Crystal record: ZrSi6C7 (I-4m2)

This crystal was built from SnSi6C7 (I-4m2; itself made from SiC by substitution) by replacing Sn by Zr.

We optimised the atoms and lattice with plane-wave PBE in VASP, keeping the symmetry. For comparison we relaxed it with the machine-learned potential PET-OMat-S.

Computing times, on virtual CPUs of a shared server
Method | k-points | One run
PBE (VASP) | 8×8×8 | 4.2 min on 1 CPU
PET-OMat-S | n/a | under 1 s on 1 CPU
One run is the wall time to compute the 14-atom cell from scratch, at fixed geometry with those k-points, plus any analysis of its bands, orbitals and charges, which differs between methods.

A machine-learned potential finds that this structure, once disturbed, distorts and gains at least 11 meV per atom. The formation energy's elemental references include diamond-cubic C. In PBE, the conduction edge lies off the points of symmetry and was only roughly located, which at times puts the electron mass 10% or more off. In PBE, the valence edge lies off the points of symmetry and was only roughly located, which at times puts the hole mass 10% or more off.

The crystal is tetragonal (I-4m2). Its primitive cell in POSCAR format:
ZrSi6C7
1.0
0 -3.1574 0
-3.1574 0 0
1.5787 -1.5787 -15.8472
C Si Zr
7 6 1
Direct
0.9318 0.0682 0.1363
0.3638 0.6362 0.2725
0.7959 0.2041 0.4083
0.2041 0.7959 0.5917
0.6362 0.3638 0.7275
0.0682 0.9318 0.8637
0.5 0.5 0
0.3291 0.1709 0.3417
0.1709 0.3291 0.6583
0.6022 0.8978 0.7955
0.0341 0.4659 0.9318
0.4659 0.0341 0.0682
0.8978 0.6022 0.2045
0.75 0.75 0.5

Zr has 4 C at 2.15 Å; Si has 4 C at 1.90 to 1.92 Å.

At 0 K, PET-OMat-S finds it unstable against strain.

Property | PBE | PET-OMat-S
Band gap (eV) | 0.53 | n/a
Formation energy (eV/atom) | −0.154 | −0.158
Volume per atom (Å³) | 11.28 | 11.27
Harmonic-mean electron mass (m_e) | 1.512 | n/a
Harmonic-mean hole mass (m_e) | 0.64 | n/a

In PBE the gap is indirect; the valence edge is mainly C p; the conduction edge is mainly Zr d. Local-orbital PBE in the program CP2K disagrees on the harmonic-mean electron mass, giving 3.190 m_e. The tight-binding model GFN1-xTB disagrees on the band gap, giving 0.88 eV.